Relaxed structures: MgSb2

In MgSb2, every Mg atom was replaced by Zn, Nb or Ta. Each began in the structure of MgSb2, and the atoms and the lattice relaxed within its symmetry.

MgSb2 (Immm), relaxed in PBEsol:
{"group": "Immm", "cell": {"a": 5.287, "b": 5.973, "c": 9.719}, "sites": [["Mg", "4i", 0, 0, 0.3318], ["Sb", "2a", 0, 0, 0], ["Sb", "2d", 0, 0.5, 0], ["Sb", "4j", 0, 0.5, 0.3292]]}

MgSb2 (Immm), relaxed in HSE06:
{"group": "Immm", "cell": {"a": 5.354, "b": 5.938, "c": 9.757}, "sites": [["Mg", "4i", 0, 0, 0.3305], ["Sb", "2a", 0, 0, 0], ["Sb", "2d", 0, 0.5, 0], ["Sb", "4j", 0, 0.5, 0.3313]]}

ZnSb2 (Immm), unstable to distortion according to a learned potential, relaxed in r2SCAN:
{"group": "Immm", "cell": {"a": 4.148, "b": 5.908, "c": 12.1}, "sites": [["Sb", "2a", 0, 0, 0], ["Sb", "2d", 0, 0.5, 0], ["Sb", "4j", 0, 0.5, 0.3169], ["Zn", "4i", 0, 0, 0.342]]}

ZnSb2 (Immm), unstable to distortion according to a learned potential, relaxed in PBEsol:
{"group": "Immm", "cell": {"a": 4.123, "b": 5.849, "c": 11.955}, "sites": [["Sb", "2a", 0, 0, 0], ["Sb", "2d", 0, 0.5, 0], ["Sb", "4j", 0, 0.5, 0.3149], ["Zn", "4i", 0, 0, 0.3428]]}

ZnSb2 (Immm), unstable to distortion according to a learned potential, relaxed in HSE06:
{"group": "Immm", "cell": {"a": 4.199, "b": 5.881, "c": 12.015}, "sites": [["Sb", "2a", 0, 0, 0], ["Sb", "2d", 0, 0.5, 0], ["Sb", "4j", 0, 0.5, 0.3168], ["Zn", "4i", 0, 0, 0.3432]]}

NbSb2 (Immm), unstable to distortion according to a learned potential, relaxed in r2SCAN:
{"group": "Immm", "cell": {"a": 5.379, "b": 5.882, "c": 9.299}, "sites": [["Nb", "4i", 0, 0, 0.3657], ["Sb", "2a", 0, 0, 0], ["Sb", "2d", 0, 0.5, 0], ["Sb", "4j", 0, 0.5, 0.3169]]}

NbSb2 (Immm), unstable to distortion according to a learned potential, relaxed in PBEsol:
{"group": "Immm", "cell": {"a": 5.326, "b": 5.824, "c": 9.126}, "sites": [["Nb", "4i", 0, 0, 0.3626], ["Sb", "2a", 0, 0, 0], ["Sb", "2d", 0, 0.5, 0], ["Sb", "4j", 0, 0.5, 0.3194]]}

NbSb2 (Immm), unstable to distortion according to a learned potential, relaxed in HSE06:
{"group": "Immm", "cell": {"a": 5.331, "b": 5.838, "c": 9.312}, "sites": [["Nb", "4i", 0, 0, 0.3673], ["Sb", "2a", 0, 0, 0], ["Sb", "2d", 0, 0.5, 0], ["Sb", "4j", 0, 0.5, 0.3155]]}

TaSb2 (Immm), unstable to distortion according to a learned potential, relaxed in r2SCAN:
{"group": "Immm", "cell": {"a": 5.26, "b": 5.808, "c": 9.612}, "sites": [["Sb", "2a", 0, 0, 0], ["Sb", "2d", 0, 0.5, 0], ["Sb", "4j", 0, 0.5, 0.3087], ["Ta", "4i", 0, 0, 0.3647]]}

TaSb2 (Immm), unstable to distortion according to a learned potential, relaxed in PBEsol:
{"group": "Immm", "cell": {"a": 5.247, "b": 5.777, "c": 9.317}, "sites": [["Sb", "2a", 0, 0, 0], ["Sb", "2d", 0, 0.5, 0], ["Sb", "4j", 0, 0.5, 0.3146], ["Ta", "4i", 0, 0, 0.3598]]}

TaSb2 (Immm), unstable to distortion according to a learned potential, relaxed in HSE06:
{"group": "Immm", "cell": {"a": 5.264, "b": 5.785, "c": 9.495}, "sites": [["Sb", "2a", 0, 0, 0], ["Sb", "2d", 0, 0.5, 0], ["Sb", "4j", 0, 0.5, 0.3095], ["Ta", "4i", 0, 0, 0.3636]]}

ZnSb2 (Immm), held on the lattice of MgSb2, relaxed in r2SCAN:
{"group": "Immm", "cell": {"a": 5.305, "b": 6.006, "c": 9.86}, "sites": [["Sb", "2a", 0, 0, 0], ["Sb", "2d", 0, 0.5, 0], ["Sb", "4j", 0, 0.5, 0.3278], ["Zn", "4i", 0, 0, 0.3555]]}

ZnSb2 (Immm), held on the lattice of MgSb2, relaxed in PBEsol:
{"group": "Immm", "cell": {"a": 5.289, "b": 5.975, "c": 9.712}, "sites": [["Sb", "2a", 0, 0, 0], ["Sb", "2d", 0, 0.5, 0], ["Sb", "4j", 0, 0.5, 0.3271], ["Zn", "4i", 0, 0, 0.3533]]}

ZnSb2 (Immm), held on the lattice of MgSb2, relaxed in HSE06:
{"group": "Immm", "cell": {"a": 5.352, "b": 5.938, "c": 9.76}, "sites": [["Sb", "2a", 0, 0, 0], ["Sb", "2d", 0, 0.5, 0], ["Sb", "4j", 0, 0.5, 0.3297], ["Zn", "4i", 0, 0, 0.3464]]}
